Relaxed structures: Au6Ag5Ge

One point defect at a time was put into Au6Ag5Ge: Ag vacancy (site 2 of 3); Ag-on-Au antisite (next to 6 Ag, 4 Au and 2 Ge). The perfect cell has 36 atoms. Its lattice was held, and the atoms relaxed.

A neutral Ag vacancy (site 2 of 3) in Au6Ag5Ge (Immm), 36-atom cell, relaxed in r2SCAN:
{"group": "Imm2", "cell": {"a": 8.168, "b": 12.415, "c": 12.38}, "sites": [["Ag", "2a", 0, 0, 0.0011], ["Ag", "2a", 0, 0, 0.6732], ["Ag", "2b", 0, 0.5, 0.1621], ["Ag", "2b", 0, 0.5, 0.8381], ["Ag", "4d", 0, 0.1639, 0.1663], ["Ag", "4d", 0, 0.1673, 0.8372], ["Ag", "4d", 0, 0.333, 0.0004], ["Ag", "4d", 0, 0.3332, 0.3283], ["Ag", "4d", 0, 0.334, 0.6716], ["Au", "4c", 0.2384, 0, 0.4983], ["Au", "4c", 0.2463, 0.5, 0.3337], ["Au", "4c", 0.2477, 0, 0.1722], ["Au", "8e", 0.2429, 0.164, 0.3344], ["Au", "8e", 0.2442, 0.3344, 0.5021], ["Au", "8e", 0.2461, 0.1677, 0.6657], ["Ge", "2b", 0, 0.5, 0.4956], ["Ge", "4d", 0, 0.1568, 0.4866]]}

A neutral Ag vacancy (site 2 of 3) in Au6Ag5Ge (Immm), 36-atom cell, relaxed in PBEsol:
{"group": "Imm2", "cell": {"a": 8.175, "b": 12.189, "c": 12.191}, "sites": [["Ag", "2a", 0, 0, 0.0011], ["Ag", "2a", 0, 0, 0.6691], ["Ag", "2b", 0, 0.5, 0.1646], ["Ag", "2b", 0, 0.5, 0.8355], ["Ag", "4d", 0, 0.1637, 0.1682], ["Ag", "4d", 0, 0.167, 0.8353], ["Ag", "4d", 0, 0.3327, 0.6675], ["Ag", "4d", 0, 0.3333, 0.3322], ["Ag", "4d", 0, 0.3333, 0.0005], ["Au", "4c", 0.2434, 0, 0.4984], ["Au", "4c", 0.2483, 0, 0.171], ["Au", "4c", 0.2484, 0.5, 0.3336], ["Au", "8e", 0.2452, 0.1645, 0.334], ["Au", "8e", 0.2482, 0.3337, 0.5015], ["Au", "8e", 0.2485, 0.1674, 0.6667], ["Ge", "2b", 0, 0.5, 0.4985], ["Ge", "4d", 0, 0.1568, 0.4884]]}

A neutral Ag-on-Au antisite (next to 6 Ag, 4 Au and 2 Ge) in Au6Ag5Ge (Immm), 36-atom cell, relaxed in r2SCAN:
{"group": "Imm2", "cell": {"a": 12.38, "b": 12.415, "c": 8.168}, "sites": [["Ag", "2a", 0, 0, 0.9975], ["Ag", "2b", 0, 0.5, 0.2523], ["Ag", "4c", 0.1625, 0.5, 0.9998], ["Ag", "4c", 0.1698, 0.5, 0.4997], ["Ag", "4d", 0, 0.3326, 0.9986], ["Ag", "8e", 0.1631, 0.1665, 0.9993], ["Ag", "8e", 0.1729, 0.1663, 0.5003], ["Au", "2b", 0, 0.5, 0.7448], ["Au", "4c", 0.1657, 0, 0.2524], ["Au", "4c", 0.1686, 0, 0.7481], ["Au", "4d", 0, 0.1656, 0.7405], ["Au", "4d", 0, 0.1664, 0.255], ["Au", "8e", 0.164, 0.3337, 0.2538], ["Au", "8e", 0.167, 0.3334, 0.7471], ["Ge", "2a", 0, 0, 0.5003], ["Ge", "4d", 0, 0.3309, 0.5073]]}

A neutral Ag-on-Au antisite (next to 6 Ag, 4 Au and 2 Ge) in Au6Ag5Ge (Immm), 36-atom cell, relaxed in PBEsol:
{"group": "Imm2", "cell": {"a": 12.189, "b": 12.191, "c": 8.175}, "sites": [["Ag", "2a", 0, 0, 0.0016], ["Ag", "2b", 0, 0.5, 0.2501], ["Ag", "4c", 0.1673, 0.5, 0.5004], ["Ag", "4d", 0, 0.3335, 0.0005], ["Ag", "4d", 0, 0.3357, 0.4998], ["Ag", "8e", 0.1663, 0.1692, 0.4999], ["Ag", "8e", 0.1665, 0.1649, 0.0003], ["Au", "2b", 0, 0.5, 0.7512], ["Au", "4c", 0.1661, 0, 0.2547], ["Au", "4c", 0.1663, 0, 0.7478], ["Au", "4d", 0, 0.1667, 0.7493], ["Au", "4d", 0, 0.1684, 0.2505], ["Au", "8e", 0.1666, 0.3346, 0.248], ["Au", "8e", 0.1666, 0.3331, 0.7513], ["Ge", "2a", 0, 0, 0.4998], ["Ge", "4c", 0.1683, 0.5, 0.9966]]}
